Relaxed structures: InCu2Sb

In InCu2Sb, every Cu atom was replaced by Pd, Ag or Au. Each began in the structure of InCu2Sb, and the atoms and the lattice relaxed within its symmetry.

InCu2Sb (P-6m2), relaxed in PBE (Quantum ESPRESSO):
{"group": "P-6m2", "cell": {"a": 4.182, "c": 5.079}, "sites": [["Cu", "2h", "1/3", "2/3", 0.2479], ["In", "1b", 0, 0, 0.5], ["Sb", "1e", "2/3", "1/3", 0]]}

InCu2Sb (P-6m2), relaxed in optB88-vdW (CP2K):
{"group": "P-6m2", "cell": {"a": 4.239, "c": 5.143}, "sites": [["Cu", "2h", "1/3", "2/3", 0.2495], ["In", "1b", 0, 0, 0.5], ["Sb", "1e", "2/3", "1/3", 0]]}

InPd2Sb (P-6m2), relaxed in PBE (Quantum ESPRESSO):
{"group": "P-6m2", "cell": {"a": 4.124, "c": 5.64}, "sites": [["In", "1b", 0, 0, 0.5], ["Pd", "2h", "1/3", "2/3", 0.2463], ["Sb", "1e", "2/3", "1/3", 0]]}

InPd2Sb (P-6m2), relaxed in optB88-vdW (CP2K):
{"group": "P-6m2", "cell": {"a": 4.171, "c": 5.666}, "sites": [["In", "1b", 0, 0, 0.5], ["Pd", "2h", "1/3", "2/3", 0.2483], ["Sb", "1e", "2/3", "1/3", 0]]}

InAg2Sb (P-6m2), relaxed in PBE (Quantum ESPRESSO):
{"group": "P-6m2", "cell": {"a": 4.414, "c": 5.649}, "sites": [["Ag", "2h", "1/3", "2/3", 0.2501], ["In", "1b", 0, 0, 0.5], ["Sb", "1e", "2/3", "1/3", 0]]}

InAg2Sb (P-6m2), relaxed in optB88-vdW (CP2K):
{"group": "P-6m2", "cell": {"a": 4.461, "c": 5.701}, "sites": [["Ag", "2h", "1/3", "2/3", 0.2514], ["In", "1b", 0, 0, 0.5], ["Sb", "1e", "2/3", "1/3", 0]]}

InAu2Sb (P-6m2), relaxed in PBEsol (our DFT code):
{"group": "P-6m2", "cell": {"a": 4.323, "c": 5.535}, "sites": [["Au", "2h", "1/3", "2/3", 0.2515], ["In", "1b", 0, 0, 0.5], ["Sb", "1e", "2/3", "1/3", 0]]}

InAu2Sb (P-6m2), relaxed in optB88-vdW (CP2K):
{"group": "P-6m2", "cell": {"a": 4.433, "c": 5.663}, "sites": [["Au", "2h", "1/3", "2/3", 0.2531], ["In", "1b", 0, 0, 0.5], ["Sb", "1e", "2/3", "1/3", 0]]}

InPd2Sb (P-6m2), held on the lattice of InCu2Sb, relaxed in PBEsol (our DFT code):
{"group": "P-6m2", "cell": {"a": 4.115, "c": 4.99}, "sites": [["In", "1b", 0, 0, 0.5], ["Pd", "2h", "1/3", "2/3", 0.2489], ["Sb", "1e", "2/3", "1/3", 0]]}

InPd2Sb (P-6m2), held on the lattice of InCu2Sb, relaxed in PBE (Quantum ESPRESSO):
{"group": "P-6m2", "cell": {"a": 4.183, "c": 5.08}, "sites": [["In", "1b", 0, 0, 0.5], ["Pd", "2h", "1/3", "2/3", 0.249], ["Sb", "1e", "2/3", "1/3", 0]]}

InPd2Sb (P-6m2), held on the lattice of InCu2Sb, relaxed in optB88-vdW (CP2K):
{"group": "P-6m2", "cell": {"a": 4.239, "c": 5.142}, "sites": [["In", "1b", 0, 0, 0.5], ["Pd", "2h", "1/3", "2/3", 0.2496], ["Sb", "1e", "2/3", "1/3", 0]]}
